Relaxed structures: GeSi5C6

In GeSi5C6, every Ge atom was replaced by Ti, Nb, Hf or Ta. Each began in the structure of GeSi5C6, and the atoms and the lattice relaxed within its symmetry.

TaSi5C6 (P3m1), relaxed in PBE:
{"group": "P3m1", "cell": {"a": 3.134, "c": 15.717}, "sites": [["C", "1a", 0, 0, 0.3838], ["C", "1a", 0, 0, 0.8655], ["C", "1b", "1/3", "2/3", 0.0259], ["C", "1b", "1/3", "2/3", 0.7053], ["C", "1c", "2/3", "1/3", 0.2244], ["C", "1c", "2/3", "1/3", 0.5449], ["Si", "1a", 0, 0, 0.5057], ["Si", "1a", 0, 0, 0.9882], ["Si", "1b", "1/3", "2/3", 0.8271], ["Si", "1c", "2/3", "1/3", 0.345], ["Si", "1c", "2/3", "1/3", 0.6665], ["Ta", "1b", "1/3", "2/3", 0.1639]]}

NbSi5C6 (P3m1), held on the lattice of GeSi5C6, relaxed in PBE:
{"group": "P3m1", "cell": {"a": 3.122, "c": 15.324}, "sites": [["C", "1a", 0, 0, 0.3836], ["C", "1a", 0, 0, 0.8651], ["C", "1b", "1/3", "2/3", 0.0247], ["C", "1b", "1/3", "2/3", 0.7052], ["C", "1c", "2/3", "1/3", 0.2242], ["C", "1c", "2/3", "1/3", 0.5447], ["Nb", "1b", "1/3", "2/3", 0.1636], ["Si", "1a", 0, 0, 0.5062], ["Si", "1a", 0, 0, 0.9885], ["Si", "1b", "1/3", "2/3", 0.8277], ["Si", "1c", "2/3", "1/3", 0.3455], ["Si", "1c", "2/3", "1/3", 0.6671]]}
